Crystal record: CsGeBr2Cl (Cm)

CsGeBr2Cl was derived from CsGeCl3 (R3m) by replacing 66.7% of the Cl by Br in an ordered pattern.

r2SCAN: meta-GGA DFT (VASP), gave the structure
G0W0@LDA: many-body GW (ABINIT), at the r2SCAN geometry
PBE: plane-wave DFT (ABINIT), relaxed for itself

Computing times, on virtual CPUs of a shared server
Method | k-points | One run
r2SCAN (VASP) | 5×5×5 | not given
r2SCAN (GPAW) | 5×5×5 | 2.1 min on 2 CPUs
PBE (ABINIT) | 5×5×5 | not given
SCAN (GPAW) | 5×5×5 | 5.4 min on 2 CPUs
G0W0@LDA (ABINIT) | 2×2×2 | not given
One run is the wall time to compute the 5-atom cell from scratch, at fixed geometry with those k-points, plus any analysis of its bands, orbitals and charges, which differs between methods.

The G0W0@LDA gap is rough, as its k-mesh is coarse. The formation energy's elemental references include the Br2 molecule.

Property | r2SCAN | G0W0@LDA | PBE
Band gap (eV) | 1.62 | 2.59 | 1.48
Formation energy (eV/atom) | −1.412 | n/a | −1.288
Volume per atom (Å³) | 35.04 | n/a | 36.57
Harmonic-mean electron mass (m_e) | 0.250 | n/a | n/a
Harmonic-mean hole mass (m_e) | 0.19 | n/a | n/a

In r2SCAN the gap is direct; the valence edge is mainly Br p and Ge s. RPBE in the program Quantum ESPRESSO has no result, as it relaxes the crystal to another structure.

At 0 K, the machine-learned potential PET-OMat-S finds a vibration that is very soft or unstable. Local-orbital LDA in the program SIESTA relaxes the crystal into a higher symmetry, or very nearly so.

The crystal is monoclinic (Cm). Its primitive cell in extended XYZ format, in Å:
5
Lattice="2.2774 3.3218 -3.9709 -4.5776 3.3218 -0.0132 2.2198 3.2124 3.8448" pbc="T T T"
Cl 0.97 6.351 1.68
Br -2.219 6.415 -0.056
Br 1.061 6.415 -1.95
Ge -0.016 5.094 -0.028
Cs -0.073 9.788 -0.127

Ge has 2 Br at 2.57 and 2 Cl at 2.34 to 3.15 Å.